Relaxed structures: HfSnO4

In HfSnO4, every Sn atom was replaced by Si, Ge or Zr. Each began in the structure of HfSnO4, and the atoms and the lattice relaxed within its symmetry.

HfSnO4 (I-4m2), relaxed in mBEEF (VASP):
{"group": "I-4m2", "cell": {"a": 3.952, "c": 10.593}, "sites": [["Hf", "2a", 0, 0, 0], ["O", "4e", 0, 0, 0.2006], ["O", "4f", 0, 0.5, 0.0512], ["Sn", "2c", 0, 0.5, 0.25]]}

HfSiO4 (I-4m2), relaxed in r2SCAN (our DFT code):
{"group": "I-4m2", "cell": {"a": 3.718, "c": 9.761}, "sites": [["Hf", "2a", 0, 0, 0], ["O", "4e", 0, 0, 0.2217], ["O", "4f", 0, 0.5, 0.0723], ["Si", "2c", 0, 0.5, 0.25]]}

HfSiO4 (I-4m2), relaxed in mBEEF (VASP):
{"group": "I-4m2", "cell": {"a": 3.7, "c": 9.721}, "sites": [["Hf", "2a", 0, 0, 0], ["O", "4e", 0, 0, 0.2207], ["O", "4f", 0, 0.5, 0.0718], ["Si", "2c", 0, 0.5, 0.25]]}

HfGeO4 (I-4m2), relaxed in mBEEF (VASP):
{"group": "I-4m2", "cell": {"a": 3.797, "c": 10.084}, "sites": [["Ge", "2c", 0, 0.5, 0.25], ["Hf", "2a", 0, 0, 0], ["O", "4e", 0, 0, 0.2121], ["O", "4f", 0, 0.5, 0.0637]]}

HfZrO4 (I-4m2), relaxed in mBEEF (VASP):
{"group": "I-4m2", "cell": {"a": 3.976, "c": 10.636}, "sites": [["Hf", "2a", 0, 0, 0], ["O", "4e", 0, 0, 0.1986], ["O", "4f", 0, 0.5, 0.0468], ["Zr", "2c", 0, 0.5, 0.25]]}

HfGeO4 (I-4m2), held on the lattice of HfSnO4, relaxed in r2SCAN (our DFT code):
{"group": "I-4m2", "cell": {"a": 3.962, "c": 10.615}, "sites": [["Ge", "2c", 0, 0.5, 0.25], ["Hf", "2a", 0, 0, 0], ["O", "4e", 0, 0, 0.2064], ["O", "4f", 0, 0.5, 0.0659]]}

HfGeO4 (I-4m2), held on the lattice of HfSnO4, relaxed in PBEsol (our DFT code):
{"group": "I-4m2", "cell": {"a": 3.955, "c": 10.681}, "sites": [["Ge", "2c", 0, 0.5, 0.25], ["Hf", "2a", 0, 0, 0], ["O", "4e", 0, 0, 0.2045], ["O", "4f", 0, 0.5, 0.0654]]}

HfGeO4 (I-4m2), held on the lattice of HfSnO4, relaxed in mBEEF (VASP):
{"group": "I-4m2", "cell": {"a": 3.952, "c": 10.593}, "sites": [["Ge", "2c", 0, 0.5, 0.25], ["Hf", "2a", 0, 0, 0], ["O", "4e", 0, 0, 0.2047], ["O", "4f", 0, 0.5, 0.0649]]}
